Ba2VFeO5 (Cc)

The starting structure is that of Sr2MnGaO5 (Ima2), with Mn replaced by V, Ga replaced by Fe, and Sr replaced by Ba.

VASP relaxed the atoms and the lattice in PBE+U, with PBE PAW potentials (O, V_pv, Fe_pv, Ba_sv_GW), a 520 eV cutoff, Gaussian smearing of 0.05 eV, U = 3.25 eV on V d, U = 5.3 eV on Fe d and 4×4×4 k-points along the computed cell's own vectors. r2SCAN was run once at that geometry, with no U, from the same starting spins. The spins are collinear and spin–orbit coupling is left out, so no moment has an orbital part. An atom's moment is the part within a sphere round it, so the atoms' moments needn't add up to the cell's. In a test, such moments on V to Ni lay typically 0.2 to 0.4 μB from measured ordered moments. In a test, a search of spin orders like the one below ended with antiparallel spins for three in four known antiferromagnets, and with parallel ones for seven in eight ferromagnets.

Computing times, on virtual CPUs of a shared Intel Xeon server
Method | k-points | Work | Runs | Total CPU time
PBE+U (VASP) | 4×4×4 | 1 cell of 18 atoms, relaxed | 18 | 9.6 h
r2SCAN (VASP) | 4×4×4 | 1 cell of 18 atoms, fixed geometry | 1 | 2.8 h
A total includes any relaxation, mostly from another method's geometry, and further runs for band edges, spin states, other properties or references, whose cells and meshes can differ.

The relaxed crystal lies within 0.1 Å of the higher symmetry Ima2. In a test of crystals so near a higher symmetry, about one in twenty had stopped over 1 meV per atom short of its minimum. The PBE+U formation energy is against the pure elements, each relaxed by the same method but with no U on V or Fe. It includes the fitted corrections of Wang et al. (2021) that the Materials Project uses: −0.687 eV for each O, −1.700 eV for each V and −2.256 eV for each Fe. In a test on known compounds, such values lay typically 0.05 eV per atom from measured enthalpies, and over 0.18 in one case of ten. It doesn't show whether the crystal is stable against other compounds.

The crystal is monoclinic (Cc). Its 18-atom cell in POSCAR format:
Ba2VFeO5
1.0
0.0001 0 5.8142
0 5.9046 0
-7.9429 2.9523 2.9069
O V Fe Ba
10 2 2 4
Direct
0.1308 0.2005 0.721
0.8528 0.803 0.2767
0.3528 0.4203 0.2767
0.6308 0.5785 0.721
0.2312 0.2417 0.0171
0.2478 0.7578 0.984
0.7478 0.7582 0.984
0.7312 0.2412 0.0171
0.4832 0.9934 0.4996
0.9832 0.0071 0.4996
0.9891 0.9984 0.0022
0.4891 0.4994 0.0022
0.2389 0.2005 0.4992
0.7389 0.8003 0.4992
0.6069 0.1176 0.7657
0.3724 0.8828 0.2345
0.8724 0.3827 0.2345
0.1069 0.6167 0.7657

Spin moments in μB, in the same order of atoms:
PBE+U: 0.14 −0.14 0.14 −0.14 0.00 0.00 0.00 0.00 0.00 0.00 1.86 −1.86 4.06 −4.06 0.00 0.00 0.00 0.00
r2SCAN: 0.18 −0.18 0.18 −0.18 0.00 0.00 0.00 0.00 0.00 0.00 1.77 −1.77 3.76 −3.76 0.00 0.00 0.00 0.00

Net spin moment of the 18-atom cell: PBE+U gives 0.00 μB, r2SCAN gives 0.00 μB
Formation energy: PBE+U gives −2.588 eV/atom
Volume: PBE+U gives 15.15 Å³ per atom

In PBE+U the state given has antiparallel spins that cancel, and a gap at the computed k-points. Its spins started with sizes of 3 μB on V and 5 μB on Fe. The crystal was first relaxed from a start with parallel spins, and two other patterns of signs were then tried at that geometry. The lower lay 94 meV per atom of Fe or V below the first state, so it was relaxed in its turn and is the one given. The first had parallel spins, with a net moment of 14.00 μB for this cell. An order that wasn't tried may lie lower. The relaxation kept the symmetry of the atoms and their starting spins. Any distortions of under 0.02 Å were then averaged out. The crystal started in the space group Ima2 and ended in Cc. That change may belong to this one state at 0 K, and need not be seen in a sample.